Ti3VMoN5 (R3m)

This crystal was modelled from Ti3VCrN5 (R3m; itself made from TiN by substitution) by replacing Cr by Mo.

Method
PBEsol: plane-wave DFT (our DFT code), gave the structure
HSE06: hybrid DFT (our DFT code), relaxed for itself
MACE-MPA-0: machine-learned potential, relaxed for itself
r2SCAN: meta-GGA DFT (VASP), relaxed for itself

Computing times, on virtual CPUs of a shared AMD EPYC server
Method | k-points | One run
PBEsol (our DFT code) | 12×12×12 | 1.9 min on 1 CPU
TM (VASP) | 12×12×12 | not given
r2SCAN (VASP) | 12×12×12 | not given
HSE06 (our DFT code) | 11×11×11 | 67 s on 16 CPUs
HSEsol (our DFT code) | 11×11×11 | 72 s on 16 CPUs
MACE-MPA-0 | n/a | under 1 s on 1 CPU
One run is the wall time to compute the 10-atom cell from scratch, at fixed geometry with those k-points, plus any analysis of its bands, orbitals and charges, which differs between methods.

A machine-learned potential finds that this structure, once disturbed, distorts and gains at least 20 meV per atom. HSE06 tends to make a metal's bands too wide and its moments too large, so a GGA is often nearer to measurement. The density of states is a broadened average over interpolated bands, and can be 20% or more from the value at the Fermi level itself.

Properties
Method | Formation energy (eV/atom) | Volume per atom (Å³) | Bulk modulus (GPa) | Density of states at E_F (states/eV per atom)
PBEsol | −1.457 | 9.21 | n/a | 0.52
HSE06 | −1.332 | 9.21 | n/a | 0.38
MACE-MPA-0 | −1.315 | 9.49 | 257 | n/a
r2SCAN | −1.477 | 9.45 | n/a | 0.52

It has no band gap in PBEsol, and the states at the Fermi level are mainly Ti d, V d and Mo d. It has none in HSE06 or HSEsol either.

Stability
At 0 K, MACE-MPA-0 finds it unstable, with imaginary vibration in a supercell of 40 atoms (down to 99i cm⁻¹).

Structure
The crystal is trigonal (R3m). Its primitive cell in fractional coordinates:
a, b, c = 2.947, 2.947, 12.369 Å; α, β, γ = 96.84°, 96.84°, 60°
N 0.6983 0.6983 0.095
N 0.0976 0.0976 0.2927
N 0.5036 0.5036 0.5109
N 0.9018 0.9018 0.7056
N 0.2987 0.2987 0.896
Ti 0.9987 0.9987 0.9962
Ti 0.3976 0.3976 0.1927
Ti 0.2036 0.2036 0.6107
V 0.5995 0.5995 0.7985
Mo 0.8006 0.8006 0.4017